Relaxed structures: Ca2SbTaO6

In Ca2SbTaO6, every Ca atom was replaced by Sr or Sn. Each began in the structure of Ca2SbTaO6, and the atoms and the lattice relaxed within its symmetry.

Sr2SbTaO6 (I4/m), held on the lattice of Ca2SbTaO6, relaxed in PBE:
{"group": "I4/m", "cell": {"a": 5.78, "c": 8.361}, "sites": [["O", "4e", 0, 0, 0.2364], ["O", "8h", 0.1613, 0.6959, 0], ["Sb", "2b", 0, 0, 0.5], ["Sr", "4d", 0, 0.5, 0.25], ["Ta", "2a", 0, 0, 0]]}
